Crystal record: Ti2MoWH2 (Cm)

This crystal was modelled from TiWH (Cm; itself made from V2H by substitution) by making a 1 + 1 superlattice of W and Mo (001) planes (on the ordered crystal's own axes).

Method
The geometry is from PBEsol (420 eV cutoff) under symmetry constraints. Values from the machine-learned potential PET-OMat-S and r2SCAN follow a separate relaxation.

Computing times, on virtual CPUs of a shared Intel Xeon (Granite Rapids) server
Method | k-points | One run
PBEsol | 15×15×4 | 1.8 min on 1 CPU
r2SCAN | 15×15×4 | 2.3 min on 1 CPU
PET-OMat-S | n/a | under 1 s on 1 CPU
One run is the wall time to compute the 6-atom cell from scratch, at fixed geometry with those k-points, plus any analysis of its bands, orbitals and charges, which differs between methods.

The density of states is a broadened average over interpolated bands, and can be 20% or more from the value at the Fermi level itself.

Properties
Property | Method and value
Formation energy (eV/atom) | PBEsol gives −0.193, PET-OMat-S gives −0.141, r2SCAN gives −0.154
Volume per atom (Å³) | PBEsol gives 11.19, PET-OMat-S gives 11.55, r2SCAN gives 11.44
Bulk modulus (GPa) | PET-OMat-S gives 178
Density of states within 0.4 eV of E_F (states/eV per atom) | PBEsol gives 0.62, r2SCAN gives 0.59

It has no band gap in PBEsol, and the states at the Fermi level are mainly Ti d and Mo d.

Stability
At 0 K, PET-OMat-S finds it unstable, with imaginary vibration in a supercell of 24 atoms (down to 127i cm⁻¹).

Structure
data_Ti2MoWH2
_symmetry_space_group_name_H-M 'Cm'
_symmetry_Int_Tables_number 8
_cell_length_a 4.573
_cell_length_b 3.216
_cell_length_c 9.133
_cell_angle_alpha 90
_cell_angle_beta 90.11
_cell_angle_gamma 90
loop_
_atom_site_label
_atom_site_fract_x
_atom_site_fract_y
_atom_site_fract_z
H1 0.9104 0 0.5416
H2 0.9238 0 0.0356
Ti1 0.2893 0 0.613
Ti2 0.2961 0 0.1105
Mo1 0.787 0 0.849
W1 0.7934 0 0.3503